Relaxed structures: Bi2WO6

Biaxial strain was applied to Bi2WO6 in the (001) plane. Positive strain is tensile. The atoms and the rest of the lattice relaxed, so that the only stress is the imposed one.

Bi2WO6 (Aea2), relaxed in HSE06:
{"group": "Aea2", "cell": {"a": 5.491, "b": 16.689, "c": 5.545}, "sites": [["Bi", "8b", 0.0277, 0.174, 0.0155], ["O", "8b", 0.0822, 0.1051, 0.3893], ["O", "8b", 0.2287, 0.2479, 0.7216], ["O", "8b", 0.2412, 0.4786, 0.1702], ["W", "4a", 0, 0, 0.4655]]}

Bi2WO6 (Aea2), -1.5% biaxial strain in the (001) plane, relaxed in HSE06:
{"group": "Aea2", "cell": {"a": 5.408, "b": 16.435, "c": 5.57}, "sites": [["Bi", "8b", 0.0239, 0.1734, 0.0107], ["O", "8b", 0.0774, 0.1071, 0.3925], ["O", "8b", 0.2338, 0.2491, 0.7211], ["O", "8b", 0.2449, 0.4795, 0.1718], ["W", "4a", 0, 0, 0.4664]]}

Bi2WO6 (Aea2), -1.5% biaxial strain in the (001) plane, relaxed in PBEsol:
{"group": "Aea2", "cell": {"a": 5.391, "b": 16.264, "c": 5.521}, "sites": [["Bi", "8b", 0.0203, 0.1723, 0.9962], ["O", "8b", 0.0754, 0.1094, 0.3989], ["O", "8b", 0.2415, 0.2514, 0.7194], ["O", "8b", 0.2476, 0.4796, 0.1804], ["W", "4a", 0, 0, 0.469]]}

Bi2WO6 (Aea2), -1.5% biaxial strain in the (001) plane, relaxed in r2SCAN:
{"group": "Aea2", "cell": {"a": 5.413, "b": 16.315, "c": 5.552}, "sites": [["Bi", "8b", 0.0215, 0.1727, 0.0013], ["O", "8b", 0.0723, 0.109, 0.3978], ["O", "8b", 0.2379, 0.2502, 0.7177], ["O", "8b", 0.2467, 0.4805, 0.1776], ["W", "4a", 0, 0, 0.4698]]}

Bi2WO6 (Aea2), -3% biaxial strain in the (001) plane, relaxed in HSE06:
{"group": "Aea2", "cell": {"a": 5.326, "b": 16.185, "c": 5.605}, "sites": [["Bi", "8b", 0.0207, 0.1728, 0.0065], ["O", "8b", 0.0713, 0.1091, 0.3959], ["O", "8b", 0.2376, 0.25, 0.7198], ["O", "8b", 0.2482, 0.4807, 0.1734], ["W", "4a", 0, 0, 0.4675]]}

Bi2WO6 (Aea2), -3% biaxial strain in the (001) plane, relaxed in PBEsol:
{"group": "Aea2", "cell": {"a": 5.309, "b": 16.017, "c": 5.566}, "sites": [["Bi", "8b", 0.0174, 0.1716, 0.9926], ["O", "8b", 0.0685, 0.1116, 0.4023], ["O", "8b", 0.2436, 0.2518, 0.7173], ["O", "8b", 0.2495, 0.481, 0.682], ["W", "4a", 0, 0, 0.4704]]}

Bi2WO6 (Aea2), -3% biaxial strain in the (001) plane, relaxed in r2SCAN:
{"group": "Aea2", "cell": {"a": 5.331, "b": 16.067, "c": 5.594}, "sites": [["Bi", "8b", 0.0186, 0.172, 0.9974], ["O", "8b", 0.0657, 0.1111, 0.4012], ["O", "8b", 0.241, 0.2509, 0.7161], ["O", "8b", 0.2498, 0.4819, 0.1791], ["W", "4a", 0, 0, 0.471]]}

Bi2WO6 (Aea2), -4.5% biaxial strain in the (001) plane, relaxed in HSE06:
{"group": "Aea2", "cell": {"a": 5.243, "b": 15.935, "c": 5.644}, "sites": [["Bi", "8b", 0.0175, 0.1721, 0.0022], ["O", "8b", 0.0638, 0.1113, 0.3993], ["O", "8b", 0.241, 0.2507, 0.7179], ["O", "8b", 0.2488, 0.4824, 0.6754], ["W", "4a", 0, 0, 0.469]]}

Bi2WO6 (Aea2), -4.5% biaxial strain in the (001) plane, relaxed in PBEsol:
{"group": "Aea2", "cell": {"a": 5.227, "b": 15.769, "c": 5.617}, "sites": [["Bi", "8b", 0.0145, 0.1709, 0.9889], ["O", "8b", 0.0598, 0.1138, 0.4058], ["O", "8b", 0.2455, 0.2521, 0.7148], ["O", "8b", 0.2468, 0.483, 0.6838], ["W", "4a", 0, 0, 0.4723]]}

Bi2WO6 (Aea2), -4.5% biaxial strain in the (001) plane, relaxed in r2SCAN:
{"group": "Aea2", "cell": {"a": 5.248, "b": 15.818, "c": 5.639}, "sites": [["Bi", "8b", 0.0156, 0.1714, 0.9927], ["O", "8b", 0.058, 0.1132, 0.4052], ["O", "8b", 0.2439, 0.2515, 0.7139], ["O", "8b", 0.2474, 0.4837, 0.6812], ["W", "4a", 0, 0, 0.4728]]}

Bi2WO6 (Aea2), -4.5% biaxial strain in the (001) plane, other dimensions held, relaxed in HSE06:
{"group": "Aea2", "cell": {"a": 5.243, "b": 15.935, "c": 5.543}, "sites": [["Bi", "8b", 0.0166, 0.1718, 0.9091], ["O", "8b", 0.0645, 0.1117, 0.497], ["O", "8b", 0.2424, 0.2507, 0.1871], ["O", "8b", 0.2483, 0.482, 0.2206], ["W", "4a", 0, 0, 0.431]]}

Bi2WO6 (Aea2), -4.5% biaxial strain in the (001) plane, other dimensions held, relaxed in PBEsol:
{"group": "Aea2", "cell": {"a": 5.227, "b": 15.769, "c": 5.482}, "sites": [["Bi", "8b", 0.0131, 0.1703, 0.9238], ["O", "8b", 0.0594, 0.1145, 0.4883], ["O", "8b", 0.246, 0.4828, 0.2113], ["O", "8b", 0.2463, 0.252, 0.192], ["W", "4a", 0, 0, 0.4278]]}

Bi2WO6 (Aea2), -4.5% biaxial strain in the (001) plane, other dimensions held, relaxed in r2SCAN:
{"group": "Aea2", "cell": {"a": 5.248, "b": 15.818, "c": 5.518}, "sites": [["Bi", "8b", 0.0145, 0.171, 0.9192], ["O", "8b", 0.0584, 0.1138, 0.4903], ["O", "8b", 0.2452, 0.2515, 0.1916], ["O", "8b", 0.2469, 0.4834, 0.2146], ["W", "4a", 0, 0, 0.4275]]}
